Computed properties of LuAg2GaS4 (I-4)

This crystal was derived from ScAg2GaS4 (I-4) by replacing Sc by Lu.

Method
The geometry is from HSE06 (our DFT code, 420 eV cutoff) under symmetry constraints. Values from r2SCAN (our DFT code) and the machine-learned potential MACE-MPA-0 follow a separate relaxation.

Computing times, on virtual CPUs of a shared AMD EPYC server
Method | k-points | One run
HSE06 (our DFT code) | 4×4×4 | 67 s on 2 CPUs
r2SCAN (our DFT code) | 6×6×6 | 68 s on 1 CPU
r2SCAN+D3(BJ)-ATM (our DFT code) | 6×6×6 | 36 s on 1 CPU
MS-B86bl (VASP) | 6×6×6 | not given
HSE12s (our DFT code) | 3×3×3 | 56 s on 1 CPU
MACE-MPA-0 | n/a | under 1 s on 1 CPU
One run is the wall time to compute the 8-atom cell from scratch, at fixed geometry with those k-points, plus any analysis of its bands, orbitals and charges, which differs between methods. Semilocal runs correct the energies, forces and stresses of HSE06 (our DFT code) and HSE12s (our DFT code) for a coarse k-mesh, and a single run's time leaves them out.

The formation energy's elemental references include the S8 molecule.

Structure
The crystal is tetragonal (I-4). Its primitive cell in extended XYZ format, in Å:
8
Lattice="-2.9009 2.9009 5.7035 2.9009 -2.9009 5.7035 2.9009 2.9009 -5.7035" pbc="T T T"
S 1.578 -1.314 7.23
S 1.587 1.323 -1.527
S 1.323 4.215 1.527
S 1.314 1.578 4.177
Lu 0 0 5.704
Ga 0 2.901 2.852
Ag 0 0 0
Ag 2.901 0 2.852

Lu has 4 S at 2.56 Å; Ga has 4 S at 2.29 Å; Ag has 4 S at 2.57 to 2.60 Å.

Properties
Band gap (eV): HSE06 gives 2.75, r2SCAN gives 2.10
Formation energy (eV/atom): HSE06 gives −0.981, r2SCAN gives −0.998, MACE-MPA-0 gives −0.839
Volume per atom (Å³): HSE06 gives 24.00, r2SCAN gives 23.62, MACE-MPA-0 gives 24.35
Bulk modulus (GPa): MACE-MPA-0 gives 49
Harmonic-mean electron mass (m_e): r2SCAN gives 0.288
Harmonic-mean hole mass (m_e): r2SCAN gives 2.15

In HSE06 the gap is indirect.

Stability
At 0 K, HSE06 finds no imaginary vibration at the zone centre.